Relaxed structures: ZrSiC2

Biaxial strain was applied to ZrSiC2 in the (0001) plane. Positive strain is tensile. Indices refer to the conventional cell of the ordered crystal (R3m). The atoms and the rest of the lattice relaxed, so that the only stress is the imposed one.

ZrSiC2 (R3m), +1.2% biaxial strain in the (0001) plane, relaxed in PBEsol (Quantum ESPRESSO):
{"group": "R3m", "cell": {"a": 3.323, "c": 16.76}, "sites": [["C", "3a", 0, 0, 0.511], ["C", "3a", 0, 0, 0.9909], ["Si", "3a", 0, 0, 0.624], ["Zr", "3a", 0, 0, 0.1241]]}

ZrSiC2 (R3m), +2.4% biaxial strain in the (0001) plane, relaxed in PBEsol (Quantum ESPRESSO):
{"group": "R3m", "cell": {"a": 3.363, "c": 16.648}, "sites": [["C", "3a", 0, 0, 0.5103], ["C", "3a", 0, 0, 0.991], ["Si", "3a", 0, 0, 0.6239], ["Zr", "3a", 0, 0, 0.1248]]}

ZrSiC2 (R3m), +3.6% biaxial strain in the (0001) plane, relaxed in PBEsol (Quantum ESPRESSO):
{"group": "R3m", "cell": {"a": 3.402, "c": 16.533}, "sites": [["C", "3a", 0, 0, 0.5096], ["C", "3a", 0, 0, 0.9912], ["Si", "3a", 0, 0, 0.6238], ["Zr", "3a", 0, 0, 0.1254]]}

ZrSiC2 (R3m), +3.6% biaxial strain in the (0001) plane, other dimensions held, relaxed in PBEsol (Quantum ESPRESSO):
{"group": "R3m", "cell": {"a": 3.402, "c": 16.869}, "sites": [["C", "3a", 0, 0, 0.5101], ["C", "3a", 0, 0, 0.9914], ["Si", "3a", 0, 0, 0.6234], ["Zr", "3a", 0, 0, 0.1251]]}
